Dy2Fe3Ga2Ge3 (Ibam)

The starting structure is that of Pr2Co3Ge5 (Ibam), with Pr replaced by Dy, Co replaced by Fe, and the Ge on one of its sites replaced by Ga.

VASP relaxed the atoms and the lattice in PBE, with PBE PAW potentials (Fe_pv, Ga_d, Ge_d, Dy_3), a 520 eV cutoff, Gaussian smearing of 0.1 eV and 5×5×5 k-points along the computed cell's own vectors. The spins are collinear and spin–orbit coupling is left out, so no moment has an orbital part. An atom's moment is the part within a sphere round it, so the atoms' moments needn't add up to the cell's. In a test, such moments on V to Ni lay typically 0.2 to 0.4 μB from measured ordered moments. In a test, a search of spin orders like the one below ended with antiparallel spins for three in four known antiferromagnets, and with parallel ones for seven in eight ferromagnets.

Computing times, on virtual CPUs of a shared Intel Xeon server
Method | k-points | Work | Runs | Total CPU time
PBE (VASP) | 5×5×5 | 1 cell of 20 atoms, relaxed | 4 | 6.2 h
A total includes any relaxation, mostly from another method's geometry, and further runs for band edges, spin states, other properties or references, whose cells and meshes can differ.

The 4f electrons of Dy are frozen in the core, as in Dy³⁺, so no computed moment includes theirs. By Hund's rules the free ion has 10 μB, from spin and orbit together, and a crystal's field can lower that. The PBE formation energy is against the pure elements, each relaxed by the same method, and has no fitted corrections. In a test on known compounds, such values lay typically 0.05 eV per atom from measured enthalpies, and over 0.18 in one case of ten. It doesn't show whether the crystal is stable against other compounds.

The crystal is orthorhombic, Ibam (No. 72), with a = 9.747 Å, b = 12.224 Å, c = 5.518 Å. These and the sites are of the conventional cell, and the computed one has 20 atoms.

Element | Site | Position | Spin moment in PBE, without the 4f electrons of Dy (μB)
Fe | 8j | 0.0807, 0.3502, 0 | −0.28
Fe | 4a | 0, 0, 1/4 | 1.62
Ga | 8j | 0.3124, 0.4132, 0 | −0.03
Ge | 8g | 0, 0.2049, 1/4 | 0.00
Ge | 4b | 0, 1/2, 1/4 | 0.01
Dy | 8j | 0.2730, 0.1441, 0 | 0.00

Net spin moment of the 20-atom cell, without the 4f electrons of Dy: PBE gives 1.94 μB
Formation energy: PBE gives −0.436 eV/atom
Volume: PBE gives 16.44 Å³ per atom

In PBE the state given has antiparallel spins that don't cancel, and no gap or one of under 0.1 eV. Its spins started with sizes of 3 μB on Fe. The crystal was first relaxed from a start with parallel spins, and one other pattern of signs was then tried at that geometry. The first state is the one given. The other had antiparallel spins that cancel, and lay 65 meV per atom of Fe above it. An order that wasn't tried may lie lower. The relaxation kept the symmetry of the atoms and their starting spins. Any distortions of under 0.02 Å were then averaged out.